MgCuSn2H6 (Amm2)

MgCuSn2H6 was derived from MgCoSn2H6 (Amm2; itself made from ZrCoH3 by substitution) by replacing Co by Cu.

GPAW relaxed the cell in PBE, with GPAW's PBE PAW data sets, plane waves to 650 eV, Gaussian smearing of 0.1 eV. A copy was also relaxed with the machine-learned potential MACE-MPA-0.

Computing times, on virtual CPUs of a shared server
Method | k-points | One run
PBE (GPAW) | 6×11×11 | 4.5 min on 8 CPUs
r2SCAN (VASP) | 6×11×11 | not given
MACE-MPA-0 | n/a | under 1 s on 1 CPU
One run is the wall time to compute the 10-atom cell from scratch, at fixed geometry with those k-points, plus any analysis of its bands, orbitals and charges, which differs between methods.

A machine-learned potential finds that this structure, once disturbed, distorts and gains at least 22 meV per atom. The density of states is a broadened average over interpolated bands, and can be 20% or more from the value at the Fermi level itself.

The crystal is orthorhombic (Amm2). Its primitive cell in fractional coordinates:
a, b, c = 6.024, 7.251, 7.251 Å; α, β, γ = 26.65°, 90°, 90°
H 0.5 0.4443 0.4443
H 0.4341 0.8161 0.8161
H 0.5659 0.8161 0.8161
H 0.7829 0.2414 0.2414
H 0.2171 0.2414 0.2414
H 0 0.5711 0.5711
Mg 0 0.0088 0.0088
Cu 0.5 0.942 0.942
Sn 0 0.3271 0.3271
Sn 0.5 0.5917 0.5917

At 0 K, MACE-MPA-0 finds it unstable, with imaginary vibration at the zone centre (down to 487i cm⁻¹). In PBE it is unstable against its elements.

Property | Method and value
Formation energy (eV/atom) | PBE gives 0.267, MACE-MPA-0 gives 0.178
Volume per atom (Å³) | PBE gives 14.21, MACE-MPA-0 gives 14.08
Density of states at E_F (states/eV per atom) | PBE gives 0.13

It has no band gap in PBE.